Relaxed structures: SrTiSi2O7

A uniaxial stress strained SrTiSi2O7 along [001]. Positive strain is tensile. The atoms and the rest of the lattice relaxed, so that the only stress is the imposed one.

SrTiSi2O7 (Cmcm), relaxed in r2SCAN (our DFT code):
{"group": "Cmcm", "cell": {"a": 5.351, "b": 14.461, "c": 7.083}, "sites": [["O", "4a", 0, 0, 0], ["O", "4c", 0, 0.1394, 0.25], ["O", "4c", 0, 0.4934, 0.75], ["O", "16h", 0.25, 0.346, 0.0622], ["Si", "8f", 0, 0.1092, 0.0251], ["Sr", "4c", 0, 0.3011, 0.75], ["Ti", "4c", 0, 0.3915, 0.25]]}

SrTiSi2O7 (Cmcm), relaxed in LDA (Quantum ESPRESSO):
{"group": "Cmcm", "cell": {"a": 5.296, "b": 14.163, "c": 7.021}, "sites": [["O", "4a", 0, 0, 0], ["O", "4c", 0, 0.1429, 0.25], ["O", "4c", 0, 0.4915, 0.75], ["O", "16h", 0.2476, 0.3438, 0.0635], ["Si", "8f", 0, 0.1111, 0.0245], ["Sr", "4c", 0, 0.3026, 0.75], ["Ti", "4c", 0, 0.3906, 0.25]]}

SrTiSi2O7 (Cmcm), relaxed in MS1 (VASP):
{"group": "Cmcm", "cell": {"a": 5.377, "b": 14.605, "c": 7.108}, "sites": [["O", "4a", 0, 0, 0], ["O", "4c", 0, 0.1379, 0.25], ["O", "4c", 0, 0.4935, 0.75], ["O", "16h", 0.2496, 0.1529, 0.5619], ["Si", "8f", 0, 0.1082, 0.0252], ["Sr", "4c", 0, 0.3021, 0.75], ["Ti", "4c", 0, 0.3915, 0.25]]}

SrTiSi2O7 (Cmcm), relaxed in r2SCAN+D3(BJ)-ATM (our DFT code):
{"group": "Cmcm", "cell": {"a": 5.34, "b": 14.389, "c": 7.07}, "sites": [["O", "4a", 0, 0, 0], ["O", "4c", 0, 0.1402, 0.25], ["O", "4c", 0, 0.4927, 0.75], ["O", "16h", 0.2496, 0.3456, 0.0625], ["Si", "8f", 0, 0.1096, 0.0251], ["Sr", "4c", 0, 0.3012, 0.75], ["Ti", "4c", 0, 0.3916, 0.25]]}

SrTiSi2O7 (Cmcm), relaxed in HISS (our DFT code):
{"group": "Cmcm", "cell": {"a": 5.332, "b": 14.449, "c": 7.055}, "sites": [["O", "4a", 0, 0, 0], ["O", "4c", 0, 0.1383, 0.25], ["O", "4c", 0, 0.4952, 0.75], ["O", "16h", 0.2495, 0.1532, 0.5621], ["Si", "8f", 0, 0.1088, 0.0252], ["Sr", "4c", 0, 0.3012, 0.75], ["Ti", "4c", 0, 0.3915, 0.25]]}

SrTiSi2O7 (Cmcm), -0.75% uniaxial strain along [001], relaxed in r2SCAN (our DFT code):
{"group": "Cmcm", "cell": {"a": 5.362, "b": 14.483, "c": 7.03}, "sites": [["O", "4a", 0, 0, 0], ["O", "4c", 0, 0.1398, 0.25], ["O", "4c", 0, 0.4931, 0.75], ["O", "16h", 0.2499, 0.3462, 0.0622], ["Si", "8f", 0, 0.109, 0.0246], ["Sr", "4c", 0, 0.3013, 0.75], ["Ti", "4c", 0, 0.3919, 0.25]]}

SrTiSi2O7 (Cmcm), -0.75% uniaxial strain along [001], relaxed in PBEsol (our DFT code):
{"group": "Cmcm", "cell": {"a": 5.359, "b": 14.45, "c": 7.026}, "sites": [["O", "4a", 0, 0, 0], ["O", "4c", 0, 0.1414, 0.25], ["O", "4c", 0, 0.4933, 0.75], ["O", "16h", 0.2484, 0.3452, 0.0626], ["Si", "8f", 0, 0.1097, 0.0239], ["Sr", "4c", 0, 0.3023, 0.75], ["Ti", "4c", 0, 0.3913, 0.25]]}

SrTiSi2O7 (Cmcm), -0.75% uniaxial strain along [001], relaxed in HSE06 (our DFT code):
{"group": "Cmcm", "cell": {"a": 5.365, "b": 14.585, "c": 7.027}, "sites": [["O", "4a", 0, 0, 0], ["O", "4c", 0, 0.1385, 0.25], ["O", "4c", 0, 0.4952, 0.75], ["O", "16h", 0.2498, 0.1529, 0.5618], ["Si", "8f", 0, 0.1083, 0.0245], ["Sr", "4c", 0, 0.3015, 0.75], ["Ti", "4c", 0, 0.3919, 0.25]]}

SrTiSi2O7 (Cmcm), -0.75% uniaxial strain along [001], relaxed in HISS (our DFT code):
{"group": "Cmcm", "cell": {"a": 5.343, "b": 14.471, "c": 7.002}, "sites": [["O", "4a", 0, 0, 0], ["O", "4c", 0, 0.1387, 0.25], ["O", "4c", 0, 0.4949, 0.75], ["O", "16h", 0.2496, 0.153, 0.5621], ["Si", "8f", 0, 0.1086, 0.0247], ["Sr", "4c", 0, 0.3013, 0.75], ["Ti", "4c", 0, 0.3919, 0.25]]}

SrTiSi2O7 (Cmcm), +0.75% uniaxial strain along [001], relaxed in r2SCAN (our DFT code):
{"group": "Cmcm", "cell": {"a": 5.341, "b": 14.438, "c": 7.136}, "sites": [["O", "4a", 0, 0, 0], ["O", "4c", 0, 0.1391, 0.25], ["O", "4c", 0, 0.4937, 0.75], ["O", "16h", 0.25, 0.1542, 0.5622], ["Si", "8f", 0, 0.1093, 0.0256], ["Sr", "4c", 0, 0.3009, 0.75], ["Ti", "4c", 0, 0.391, 0.25]]}

SrTiSi2O7 (Cmcm), +0.75% uniaxial strain along [001], relaxed in PBEsol (our DFT code):
{"group": "Cmcm", "cell": {"a": 5.337, "b": 14.403, "c": 7.132}, "sites": [["O", "4a", 0, 0, 0], ["O", "4c", 0, 0.1406, 0.25], ["O", "4c", 0, 0.494, 0.75], ["O", "16h", 0.2485, 0.3448, 0.0627], ["Si", "8f", 0, 0.11, 0.025], ["Sr", "4c", 0, 0.3018, 0.75], ["Ti", "4c", 0, 0.3903, 0.25]]}

SrTiSi2O7 (Cmcm), +0.75% uniaxial strain along [001], relaxed in HSE06 (our DFT code):
{"group": "Cmcm", "cell": {"a": 5.344, "b": 14.542, "c": 7.133}, "sites": [["O", "4a", 0, 0, 0], ["O", "4c", 0, 0.1378, 0.25], ["O", "4c", 0, 0.4959, 0.75], ["O", "16h", 0.2497, 0.1533, 0.5618], ["Si", "8f", 0, 0.1085, 0.0255], ["Sr", "4c", 0, 0.3009, 0.75], ["Ti", "4c", 0, 0.391, 0.25]]}

SrTiSi2O7 (Cmcm), +0.75% uniaxial strain along [001], relaxed in HISS (our DFT code):
{"group": "Cmcm", "cell": {"a": 5.322, "b": 14.427, "c": 7.107}, "sites": [["O", "4a", 0, 0, 0], ["O", "4c", 0, 0.1379, 0.25], ["O", "4c", 0, 0.4956, 0.75], ["O", "16h", 0.2494, 0.1534, 0.5621], ["Si", "8f", 0, 0.1089, 0.0257], ["Sr", "4c", 0, 0.3008, 0.75], ["Ti", "4c", 0, 0.391, 0.25]]}

SrTiSi2O7 (Cmcm), +1.5% uniaxial strain along [001], relaxed in r2SCAN (our DFT code):
{"group": "Cmcm", "cell": {"a": 5.331, "b": 14.416, "c": 7.189}, "sites": [["O", "4a", 0, 0, 0], ["O", "4c", 0, 0.1387, 0.25], ["O", "4c", 0, 0.494, 0.75], ["O", "16h", 0.2499, 0.1543, 0.5622], ["Si", "8f", 0, 0.1094, 0.0262], ["Sr", "4c", 0, 0.3006, 0.75], ["Ti", "4c", 0, 0.3906, 0.25]]}

SrTiSi2O7 (Cmcm), +1.5% uniaxial strain along [001], relaxed in PBEsol (our DFT code):
{"group": "Cmcm", "cell": {"a": 5.327, "b": 14.381, "c": 7.185}, "sites": [["O", "4a", 0, 0, 0], ["O", "4c", 0, 0.1403, 0.25], ["O", "4c", 0, 0.4943, 0.75], ["O", "16h", 0.2486, 0.3447, 0.0627], ["Si", "8f", 0, 0.1101, 0.0255], ["Sr", "4c", 0, 0.3015, 0.75], ["Ti", "4c", 0, 0.3899, 0.25]]}

SrTiSi2O7 (Cmcm), +1.5% uniaxial strain along [001], relaxed in LDA (Quantum ESPRESSO):
{"group": "Cmcm", "cell": {"a": 5.275, "b": 14.114, "c": 7.127}, "sites": [["O", "4a", 0, 0, 0], ["O", "4c", 0, 0.1422, 0.25], ["O", "4c", 0, 0.492, 0.75], ["O", "16h", 0.2477, 0.3434, 0.0636], ["Si", "8f", 0, 0.1114, 0.0256], ["Sr", "4c", 0, 0.3021, 0.75], ["Ti", "4c", 0, 0.3897, 0.25]]}

SrTiSi2O7 (Cmcm), +1.5% uniaxial strain along [001], relaxed in MS1 (VASP):
{"group": "Cmcm", "cell": {"a": 5.356, "b": 14.565, "c": 7.215}, "sites": [["O", "4a", 0, 0, 0], ["O", "4c", 0, 0.1372, 0.25], ["O", "4c", 0, 0.4939, 0.75], ["O", "16h", 0.2496, 0.1532, 0.5618], ["Si", "8f", 0, 0.1084, 0.0262], ["Sr", "4c", 0, 0.3016, 0.75], ["Ti", "4c", 0, 0.3908, 0.25]]}

SrTiSi2O7 (Cmcm), +1.5% uniaxial strain along [001], relaxed in r2SCAN+D3(BJ)-ATM (our DFT code):
{"group": "Cmcm", "cell": {"a": 5.32, "b": 14.345, "c": 7.176}, "sites": [["O", "4a", 0, 0, 0], ["O", "4c", 0, 0.1394, 0.25], ["O", "4c", 0, 0.4933, 0.75], ["O", "16h", 0.2497, 0.3453, 0.0624], ["Si", "8f", 0, 0.1098, 0.0261], ["Sr", "4c", 0, 0.3008, 0.75], ["Ti", "4c", 0, 0.3907, 0.25]]}

SrTiSi2O7 (Cmcm), +1.5% uniaxial strain along [001], relaxed in HSE06 (our DFT code):
{"group": "Cmcm", "cell": {"a": 5.333, "b": 14.52, "c": 7.186}, "sites": [["O", "4a", 0, 0, 0], ["O", "4c", 0, 0.1375, 0.25], ["O", "4c", 0, 0.4962, 0.75], ["O", "16h", 0.2497, 0.1534, 0.5618], ["Si", "8f", 0, 0.1087, 0.0261], ["Sr", "4c", 0, 0.3006, 0.75], ["Ti", "4c", 0, 0.3906, 0.25]]}

SrTiSi2O7 (Cmcm), +1.5% uniaxial strain along [001], relaxed in HISS (our DFT code):
{"group": "Cmcm", "cell": {"a": 5.312, "b": 14.406, "c": 7.16}, "sites": [["O", "4a", 0, 0, 0], ["O", "4c", 0, 0.1376, 0.25], ["O", "4c", 0, 0.4959, 0.75], ["O", "16h", 0.2494, 0.1535, 0.5621], ["Si", "8f", 0, 0.109, 0.0262], ["Sr", "4c", 0, 0.3006, 0.75], ["Ti", "4c", 0, 0.3906, 0.25]]}

SrTiSi2O7 (Cmcm), +1.5% uniaxial strain along [001], other dimensions held, relaxed in r2SCAN (our DFT code):
{"group": "Cmcm", "cell": {"a": 5.352, "b": 14.461, "c": 7.189}, "sites": [["O", "4a", 0, 0, 0], ["O", "4c", 0, 0.1383, 0.25], ["O", "4c", 0, 0.4946, 0.75], ["O", "16h", 0.2495, 0.1539, 0.5619], ["Si", "8f", 0, 0.1092, 0.026], ["Sr", "4c", 0, 0.301, 0.75], ["Ti", "4c", 0, 0.3905, 0.25]]}

SrTiSi2O7 (Cmcm), +1.5% uniaxial strain along [001], other dimensions held, relaxed in PBEsol (our DFT code):
{"group": "Cmcm", "cell": {"a": 5.348, "b": 14.426, "c": 7.185}, "sites": [["O", "4a", 0, 0, 0], ["O", "4c", 0, 0.1399, 0.25], ["O", "4c", 0, 0.4949, 0.75], ["O", "16h", 0.249, 0.345, 0.0625], ["Si", "8f", 0, 0.1099, 0.0254], ["Sr", "4c", 0, 0.3018, 0.75], ["Ti", "4c", 0, 0.3897, 0.25]]}

SrTiSi2O7 (Cmcm), +1.5% uniaxial strain along [001], other dimensions held, relaxed in HSE06 (our DFT code):
{"group": "Cmcm", "cell": {"a": 5.354, "b": 14.564, "c": 7.186}, "sites": [["O", "4a", 0, 0, 0], ["O", "4c", 0, 0.1371, 0.25], ["O", "4c", 0, 0.4968, 0.75], ["O", "16h", 0.2493, 0.1531, 0.5615], ["Si", "8f", 0, 0.1085, 0.0259], ["Sr", "4c", 0, 0.3008, 0.75], ["Ti", "4c", 0, 0.3905, 0.25]]}

SrTiSi2O7 (Cmcm), +1.5% uniaxial strain along [001], other dimensions held, relaxed in HISS (our DFT code):
{"group": "Cmcm", "cell": {"a": 5.333, "b": 14.448, "c": 7.16}, "sites": [["O", "4a", 0, 0, 0], ["O", "4c", 0, 0.1373, 0.25], ["O", "4c", 0, 0.4965, 0.75], ["O", "16h", 0.249, 0.1532, 0.5618], ["Si", "8f", 0, 0.1088, 0.0261], ["Sr", "4c", 0, 0.3008, 0.75], ["Ti", "4c", 0, 0.3905, 0.25]]}
